Crystal record: TiSi2C3 (P63mc)

The starting structure is that of SiC (P6_3mc), with 1/3 of the Si replaced by Ti in one ordered arrangement.

How was it computed?
VASP relaxed the cell in r2SCAN, with PBE PAW potentials (C, Si, Ti_sv), a 520 eV cutoff, Gaussian smearing of 0.02 eV. A copy was also relaxed with PBE (VASP) and the machine-learned potential PET-OMat-S.

Computing times, on virtual CPUs of a shared server
Method | k-points | One run
r2SCAN (VASP) | 10×10×2 | not given
r2SCAN (GPAW) | 10×10×2 | 18 min on 8 CPUs
PBE (VASP) | 10×10×2 | not given
TPSS (Quantum ESPRESSO) | 10×10×2 | not given
HSE06 (VASP) | 5×5×1 | not given
PET-OMat-S | n/a | under 1 s on 1 CPU
One run is the wall time to compute the 12-atom cell from scratch, at fixed geometry with those k-points, plus any analysis of its bands, orbitals and charges, which differs between methods.

The formation energy's elemental references include diamond-cubic C.

Where are the atoms?
data_TiSi2C3
_symmetry_space_group_name_H-M 'P63mc'
_symmetry_Int_Tables_number 186
_cell_length_a 3.146
_cell_length_b 3.146
_cell_length_c 15.734
_cell_angle_alpha 90
_cell_angle_beta 90
_cell_angle_gamma 120
loop_
_atom_site_label
_atom_site_fract_x
_atom_site_fract_y
_atom_site_fract_z
C1 0 0 0.3665
C2 0.6667 0.3333 0.2085
C3 0.3333 0.6667 0.05
Si1 0.6667 0.3333 0.3299
Si2 0.3333 0.6667 0.1697
Ti1 0 0 0.4985

Ti has 4 C at 1.99 to 2.08 Å; Si has 4 C at 1.88 to 1.92 Å.

What does the calculation predict?
Property | Method and value
Formation energy (eV/atom) | r2SCAN gives −0.266, PBE gives −0.159, PET-OMat-S gives −0.131
Bulk modulus (GPa) | PBE gives 189, PET-OMat-S gives 184
Shear modulus (GPa) | PBE gives 90, PET-OMat-S gives 93

What is known of its stability?
At 0 K, PBE finds no imaginary vibration at the zone centre.